Relaxed structures: H6AsNO4

In H6AsNO4, one As atom in 4 was replaced by Si, Sn or W. All runs used one cell of 48 atoms, in which the atoms and the lattice relaxed.

Si substituting for As in H6AsNO4 (I-42d), 1 in 4, spin-polarized, relaxed in r2SCAN:
{"group": "P-4", "cell": {"a": 7.669, "c": 7.807}, "sites": [["As", "1c", 0.5, 0.5, 0], ["As", "2g", 0, 0.5, 0.736], ["H", "4h", 0.0149, 0.61, 0.3319], ["H", "4h", 0.0152, 0.8907, 0.9252], ["H", "4h", 0.1098, 0.4848, 0.1833], ["H", "4h", 0.1624, 0.2086, 0.6226], ["H", "4h", 0.2122, 0.6566, 0.8725], ["H", "4h", 0.3902, 0.4834, 0.5743], ["N", "1a", 0, 0, 0], ["N", "1d", 0.5, 0.5, 0.5], ["N", "2g", 0, 0.5, 0.2575], ["O", "4h", 0.0782, 0.8404, 0.385], ["O", "4h", 0.0799, 0.6611, 0.8723], ["O", "4h", 0.166, 0.4161, 0.6288], ["O", "4h", 0.3408, 0.4158, 0.1249], ["Si", "1b", 0, 0, 0.5]]}

Si substituting for As in H6AsNO4 (I-42d), 1 in 4, spin-polarized, relaxed in PBEsol:
{"group": "P-4", "cell": {"a": 7.521, "c": 8.193}, "sites": [["As", "1c", 0.5, 0.5, 0], ["As", "2g", 0, 0.5, 0.7415], ["H", "4h", 0.0174, 0.8865, 0.928], ["H", "4h", 0.0179, 0.6146, 0.328], ["H", "4h", 0.1134, 0.4819, 0.1846], ["H", "4h", 0.1649, 0.2138, 0.621], ["H", "4h", 0.2221, 0.6598, 0.8735], ["H", "4h", 0.386, 0.4829, 0.5718], ["N", "1a", 0, 0, 0], ["N", "1d", 0.5, 0.5, 0.5], ["N", "2g", 0, 0.5, 0.2565], ["O", "4h", 0.0778, 0.8338, 0.3917], ["O", "4h", 0.0809, 0.6668, 0.8682], ["O", "4h", 0.1706, 0.4158, 0.636], ["O", "4h", 0.3361, 0.4119, 0.1181], ["Si", "1b", 0, 0, 0.5]]}

Sn substituting for As in H6AsNO4 (I-42d), 1 in 4, spin-polarized, relaxed in r2SCAN:
{"group": "P-4", "cell": {"a": 7.777, "c": 7.911}, "sites": [["As", "1c", 0.5, 0.5, 0], ["As", "2g", 0, 0.5, 0.724], ["H", "4h", 0.0107, 0.892, 0.9258], ["H", "4h", 0.0224, 0.6083, 0.3047], ["H", "4h", 0.1072, 0.4786, 0.1591], ["H", "4h", 0.1818, 0.2168, 0.6383], ["H", "4h", 0.2071, 0.6525, 0.8649], ["H", "4h", 0.3913, 0.486, 0.573], ["N", "1a", 0, 0, 0], ["N", "1d", 0.5, 0.5, 0.5], ["N", "2g", 0, 0.5, 0.2317], ["O", "4h", 0.0772, 0.6613, 0.8578], ["O", "4h", 0.088, 0.8171, 0.3552], ["O", "4h", 0.1653, 0.4202, 0.6188], ["O", "4h", 0.3463, 0.4102, 0.1229], ["Sn", "1b", 0, 0, 0.5]]}

Sn substituting for As in H6AsNO4 (I-42d), 1 in 4, spin-polarized, relaxed in PBEsol (doubtful: it relaxed to a cell whose proportions differ from the given one's by over 8%):
{"group": "P-4", "cell": {"a": 7.615, "c": 8.403}, "sites": [["As", "1c", 0.5, 0.5, 0], ["As", "2g", 0, 0.5, 0.7379], ["H", "4h", 0.0145, 0.8877, 0.9295], ["H", "4h", 0.0245, 0.6127, 0.2994], ["H", "4h", 0.1111, 0.4767, 0.16], ["H", "4h", 0.1842, 0.2219, 0.6363], ["H", "4h", 0.2149, 0.6567, 0.8718], ["H", "4h", 0.387, 0.4862, 0.5701], ["N", "1a", 0, 0, 0], ["N", "1d", 0.5, 0.5, 0.5], ["N", "2g", 0, 0.5, 0.2292], ["O", "4h", 0.0769, 0.6674, 0.8618], ["O", "4h", 0.0872, 0.8083, 0.367], ["O", "4h", 0.1716, 0.422, 0.6366], ["O", "4h", 0.3414, 0.406, 0.1145], ["Sn", "1b", 0, 0, 0.5]]}

W substituting for As in H6AsNO4 (I-42d), 1 in 4, spin-polarized, relaxed in r2SCAN:
{"group": "P-4", "cell": {"a": 7.795, "c": 7.885}, "sites": [["As", "1c", 0.5, 0.5, 0], ["As", "2g", 0, 0.5, 0.7722], ["H", "4h", 0.0125, 0.8911, 0.9269], ["H", "4h", 0.0256, 0.6067, 0.326], ["H", "4h", 0.1063, 0.4748, 0.1797], ["H", "4h", 0.1621, 0.297, 0.6374], ["H", "4h", 0.2804, 0.6712, 0.8778], ["H", "4h", 0.3918, 0.4906, 0.5742], ["N", "1a", 0, 0, 0], ["N", "1d", 0.5, 0.5, 0.5], ["N", "2g", 0, 0.5, 0.2536], ["O", "4h", 0.0782, 0.6664, 0.8766], ["O", "4h", 0.0926, 0.8355, 0.3727], ["O", "4h", 0.1622, 0.4264, 0.6373], ["O", "4h", 0.3198, 0.4102, 0.1233], ["W", "1b", 0, 0, 0.5]]}

W substituting for As in H6AsNO4 (I-42d), 1 in 4, spin-polarized, relaxed in PBEsol (doubtful: it relaxed to a cell whose proportions differ from the given one's by over 8%):
{"group": "P-4", "cell": {"a": 7.637, "c": 8.388}, "sites": [["As", "1c", 0.5, 0.5, 0], ["As", "2g", 0, 0.5, 0.7675], ["H", "4h", 0.0139, 0.8869, 0.9302], ["H", "4h", 0.027, 0.6103, 0.3209], ["H", "4h", 0.1111, 0.4731, 0.1812], ["H", "4h", 0.1664, 0.292, 0.6376], ["H", "4h", 0.275, 0.6751, 0.8797], ["H", "4h", 0.3877, 0.4878, 0.5707], ["N", "1a", 0, 0, 0], ["N", "1d", 0.5, 0.5, 0.5], ["N", "2g", 0, 0.5, 0.2518], ["O", "4h", 0.078, 0.6732, 0.8653], ["O", "4h", 0.0937, 0.831, 0.3807], ["O", "4h", 0.1689, 0.4273, 0.6421], ["O", "4h", 0.3113, 0.4102, 0.1114], ["W", "1b", 0, 0, 0.5]]}
